Relaxed structures: FeB4O7

In FeB4O7, one B atom in 16 (site 2 of 2) was replaced by Al or Ge. All runs used one cell of 48 atoms, in which the atoms and the lattice relaxed.

FeB4O7 (Cmcm), spin-polarized, relaxed in r2SCAN:
{"group": "Cmcm", "cell": {"a": 10.825, "b": 6.564, "c": 5.182}, "sites": [["B", "8e", 0.2043, 0.5, 0], ["B", "8g", 0.1185, 0.1987, 0.75], ["Fe", "4c", 0, 0.2214, 0.25], ["O", "4c", 0, 0.0873, 0.75], ["O", "8g", 0.2181, 0.0256, 0.75], ["O", "16h", 0.13, 0.3197, 0.5226]]}

FeB4O7 (Cmcm), spin-polarized, relaxed in PBEsol:
{"group": "Cmcm", "cell": {"a": 10.846, "b": 6.52, "c": 5.174}, "sites": [["B", "8e", 0.204, 0.5, 0], ["B", "8g", 0.118, 0.1941, 0.75], ["Fe", "4c", 0, 0.2336, 0.25], ["O", "4c", 0, 0.082, 0.75], ["O", "8g", 0.2191, 0.0244, 0.75], ["O", "16h", 0.1293, 0.3179, 0.5221]]}

Al substituting for B (site 2 of 2) in FeB4O7 (Cmcm), 1 in 16, spin-polarized, relaxed in r2SCAN:
48
Lattice="0.0238 -6.5728 0 -5.5182 3.3063 -5.2158 5.4945 3.2665 -5.2158" pbc="T T T"
O 0.042 -0.549 -9.128
Fe 0.016 1.513 -9.128
B -1.286 5.323 -9.128
B 1.303 5.27 -9.128
O -1.384 4.515 -7.936
O 1.421 4.472 -7.944
B -2.185 3.335 -7.818
B 2.202 3.274 -7.827
O -1.428 2.11 -7.701
O 1.389 2.089 -7.668
Fe -0.01 -1.523 -6.538
O -2.388 0.147 -6.493
O 2.433 0.153 -6.518
O -0.011 0.555 -6.524
B 1.297 1.248 -6.516
B -1.298 1.294 -6.518
O 3.106 3.413 -6.546
O -3.086 3.459 -6.521
O -4.105 -1.178 -5.371
O -1.426 2.121 -5.351
O 4.091 -1.196 -5.339
O 1.483 1.986 -5.315
B 2.245 3.203 -5.27
B -2.228 -3.265 -5.219
O 1.381 -2.27 -5.245
B -3.293 0.008 -5.212
B 3.333 0.029 -5.221
O -1.453 -2.064 -5.084
O -4.073 1.205 -5.095
O 4.134 1.208 -5.103
O -3.068 -3.455 -3.912
O 3.119 -3.477 -3.912
B -1.407 -1.216 -3.912
Al 1.259 -1.226 -3.912
O -0.226 -0.386 -3.912
O -2.53 -0.183 -3.912
O 2.559 -0.072 -3.912
Fe -0.025 1.708 -3.912
O -1.453 -2.064 -2.74
B 2.268 -3.37 -2.554
B -2.228 -3.265 -2.605
O 1.381 -2.27 -2.579
O 1.507 -4.587 -2.508
O -1.402 -4.451 -2.473
B -1.274 -5.279 -1.305
B 1.321 -5.325 -1.307
Fe -0.01 -1.523 -1.285
O -0.011 0.555 -1.3

Al substituting for B (site 2 of 2) in FeB4O7 (Cmcm), 1 in 16, spin-polarized, relaxed in PBEsol:
48
Lattice="0.0096 -6.5578 0 -5.5099 3.2869 -5.2034 5.5002 3.2709 -5.2034" pbc="T T T"
O 0.028 -0.52 -9.106
Fe 0.007 1.554 -9.106
B -1.269 5.316 -9.106
B 1.303 5.285 -9.106
O -1.362 4.501 -7.91
O 1.418 4.48 -7.92
B -2.171 3.32 -7.796
B 2.203 3.279 -7.805
O -1.416 2.088 -7.678
O 1.387 2.089 -7.654
Fe -0.012 -1.521 -6.52
O -2.388 0.135 -6.474
O 2.438 0.153 -6.503
O 0 0.532 -6.505
B 1.303 1.24 -6.501
B -1.294 1.271 -6.496
O -3.071 3.44 -6.505
O 3.113 3.406 -6.535
O -4.113 -1.182 -5.354
O 4.094 -1.199 -5.33
O 1.483 1.981 -5.296
O -1.415 2.102 -5.327
B 2.251 3.197 -5.253
B -2.234 -3.267 -5.202
O 1.374 -2.255 -5.239
B -3.298 0.008 -5.204
B 3.339 0.033 -5.213
O -1.453 -2.061 -5.076
O -4.082 1.21 -5.089
O 4.148 1.215 -5.098
O 3.106 -3.461 -3.903
O -3.074 -3.447 -3.903
B -1.417 -1.213 -3.903
Al 1.254 -1.207 -3.903
O -0.239 -0.368 -3.903
O -2.537 -0.179 -3.903
O 2.57 -0.059 -3.903
Fe -0.026 1.674 -3.903
O -1.453 -2.061 -2.729
B 2.261 -3.36 -2.553
B -2.234 -3.267 -2.603
O 1.374 -2.255 -2.566
O 1.493 -4.577 -2.509
O -1.406 -4.456 -2.478
B -1.284 -5.287 -1.309
B 1.312 -5.318 -1.304
Fe -0.012 -1.521 -1.285
O 0 0.532 -1.301
